Crystal record: K2Na2Cu4TeSe3 (Cm)

This crystal was modelled from KNaCu2Te2 (P-3m1) by replacing 75% of the Te by Se in an ordered pattern.

Structure relaxed by HSE06 in a DFT program. Relaxed separately: r2SCAN and the machine-learned potential PET-OMAD-S+D3(BJ).

Computing times, on virtual CPUs of a shared AMD EPYC server
Method | k-points | One run
HSE06 | 4×4×4 | 1.8 min on 4 CPUs
r2SCAN | 6×6×6 | 4 min on 2 CPUs
r2SCAN+D3(BJ) | 6×6×6 | 2 min on 1 CPU
PET-OMAD-S+D3(BJ) | n/a | under 1 s on 1 CPU
One run is the wall time to compute the 12-atom cell from scratch, at fixed geometry with those k-points, plus any analysis of its bands, orbitals and charges, which differs between methods. Semilocal runs correct the energies, forces and stresses of HSE06 for a coarse k-mesh, and a single run's time leaves them out.

Spin-orbit coupling is left out of the properties listed below, though the crystal holds Te. The HSE06 k-mesh is coarse, which can put its gap about 0.05 eV off.

Band gap (eV): HSE06 gives 1.04, r2SCAN gives 0.41
Formation energy (eV/atom): HSE06 gives −0.775, r2SCAN gives −0.731, PET-OMAD-S+D3(BJ) gives −0.568
Volume per atom (Å³): HSE06 gives 23.48, r2SCAN gives 22.99, PET-OMAD-S+D3(BJ) gives 20.83
Bulk modulus (GPa): PET-OMAD-S+D3(BJ) gives 45
Harmonic-mean electron mass (m_e): r2SCAN gives 0.114

In HSE06 the gap is direct in this ordered cell. PBEsol in a DFT program disagrees on the band gap, giving 0.00 eV.

At 0 K, HSE06 finds no imaginary vibration at the zone centre. Its HSE06 energy of mixing from KNaCu2Te2 and KNaCu2Se2 in the P-3m1 structure is +10 meV/atom.

The crystal is monoclinic (Cm). Its primitive cell in extended XYZ format, in Å:
12
Lattice="-4.2451 0 0 0 7.3547 -0.003 2.1225 -3.6737 -9.0227" pbc="T T T"
Na -2.123 3.717 -4.459
Na 0 -0.052 -4.466
K 0 0.036 -0.047
K -2.123 3.637 -0.065
Cu -2.123 -1.324 -6.515
Cu 0 2.574 -6.504
Cu 0 4.898 -2.491
Cu -2.123 1.225 -2.541
Se -2.123 6.125 -2.445
Se 0 2.449 -2.455
Se 0 -2.425 -6.574
Te -2.123 1.222 -6.571